Computed properties of TiTaSe4 (P-6m2)

This crystal was built from WReSe4 (P-6m2; itself made from WSe2 by substitution) by replacing W by Ti, then replacing Re by Ta.

Structure relaxed by PBE+D3(BJ) in the program VASP. Also run on that structure: r2SCAN (VASP).

Computing times, on virtual CPUs of a shared server
Method | k-points | One run
PBE+D3(BJ) (VASP) | 12×12×3 | 96 s on 1 CPU
r2SCAN (VASP) | 12×12×3 | 5.3 min on 1 CPU
One run is the wall time to compute the 6-atom cell from scratch, at fixed geometry with those k-points, plus any analysis of its bands, orbitals and charges, which differs between methods.

The density of states is a broadened average over interpolated bands, and can be 20% or more from the value at the Fermi level itself.

Hexagonal, P-6m2 (No. 187), with a = 3.435 Å, c = 12.486 Å
Se 2h (1/3, 2/3, 0.3707), 2i (2/3, 1/3, 0.1345)
Ti 1f (2/3, 1/3, 1/2)
Ta 1c (1/3, 2/3, 0)

Property | PBE+D3(BJ) | r2SCAN
Formation energy (eV/atom) | −0.895 | n/a
Volume per atom (Å³) | 21.27 | n/a
Density of states at E_F (states/eV per atom) | 0.58 | 0.51

It has no band gap in PBE+D3(BJ), and the states at the Fermi level are mainly Ta d and Ti d.